Crystal record: Na2LiAgGa4O8 (P-1)

This crystal was derived from NaLiAl2O4 (C2/m; itself made from LiCoO2 by substitution) by replacing Al by Ga, then replacing 50% of the Li by Ag in an ordered pattern.

VASP relaxed the cell in PBEsol, with PBE PAW potentials (Li_sv, O, Na_pv, Ga_d, Ag), a 520 eV cutoff, Gaussian smearing of 0.02 eV. That geometry also served for the hybrid HSE06@PBE (GPAW). A copy was also relaxed with the machine-learned potential MACE-MPA-0.

Computing times, on virtual CPUs of a shared server
Method | k-points | One run
PBEsol (VASP) | 5×5×5 | not given
r2SCAN (GPAW) | 5×5×5 | 7.1 min on 8 CPUs
HSE06@PBE (GPAW) | 3×3×3 | 4.8 min on 4 CPUs
MACE-MPA-0 | n/a | under 1 s on 1 CPU
One run is the wall time to compute the 16-atom cell from scratch, at fixed geometry with those k-points, plus any analysis of its bands, orbitals and charges, which differs between methods.

The HSE06@PBE k-mesh misses a band edge, which was reached by a step of 0.10 eV along the PBEsol bands.

The crystal is triclinic, P-1 (No. 2), with a = 5.647 Å, b = 5.963 Å, c = 5.968 Å, α = 60.1°, β = 74.5°, γ = 74.8°. Its sites are Ag 1a (0, 0, 0); Li 1c (0, 1/2, 0); O 2i (0.306, 0.121, 0.115), 2i (0.301, 0.610, 0.118), 2i (0.310, 0.118, 0.613), 2i (0.703, 0.388, 0.376); Na 1b (0, 0, 1/2), 1g (0, 1/2, 1/2); Ga 2i (0.506, 0.250, 0.248), 2i (0.500, 0.748, 0.250).

Band gap (eV): PBEsol gives 1.16, HSE06@PBE gives 2.87
Formation energy (eV/atom): PBEsol gives −1.740, MACE-MPA-0 gives −1.777
Volume per atom (Å³): PBEsol gives 10.37, MACE-MPA-0 gives 10.78
Bulk modulus (GPa): MACE-MPA-0 gives 118

In PBEsol the gap is indirect; the valence edge is mainly Ag d and O p.

At 0 K, MACE-MPA-0 finds it unstable, with imaginary vibration at the zone centre (down to 118i cm⁻¹). Its PBEsol energy of mixing from NaLiGa2O4 and NaAgGa2O4 in the C2/m structure is +19 meV/atom.